PbSiNBi (P3m1)

The starting structure is that of GaN (P6_3mc), with Ga replaced by equal parts of Pb and Si and half of the N replaced by Bi in one ordered arrangement.

Method
rev-vdW-DF2: plane-wave DFT (Quantum ESPRESSO), gave the structure

Computing times, on virtual CPUs of a shared server
Method | k-points | One run
rev-vdW-DF2 (Quantum ESPRESSO) | 11×11×5 | 2.2 min on 6 CPUs
r2SCAN+rVV10 (VASP) | 11×11×5 | not given
HSEsol (VASP) | 6×6×3 | not given
One run is the wall time to compute the 4-atom cell from scratch, at fixed geometry with those k-points, plus any analysis of its bands, orbitals and charges, which differs between methods.

A machine-learned potential finds that this structure, once disturbed, distorts and gains at least 40 meV per atom. The density of states is a broadened average over interpolated bands, and can be 20% or more from the value at the Fermi level itself. The Fermi velocity is from interpolated bands, which at times puts it 10 to 20% too low.

Properties
Property | rev-vdW-DF2
Formation energy (eV/atom) | 0.206
Volume per atom (Å³) | 26.97
Density of states at E_F (states/eV per atom) | 0.16
Mean Fermi velocity (10⁵ m/s) | 3.5

It has no band gap in rev-vdW-DF2, and the states at the Fermi level are mainly Pb p and Bi p.

Stability
In rev-vdW-DF2 it is unstable against its elements.

Structure
The crystal is trigonal (P3m1). Its primitive cell in fractional coordinates:
a, b, c = 3.993, 3.993, 7.814 Å; α, β, γ = 90°, 90°, 120°
N 0 0 0.8131
Si 0 0 0.5912
Pb 0.6667 0.3333 0.9307
Bi 0.6667 0.3333 0.415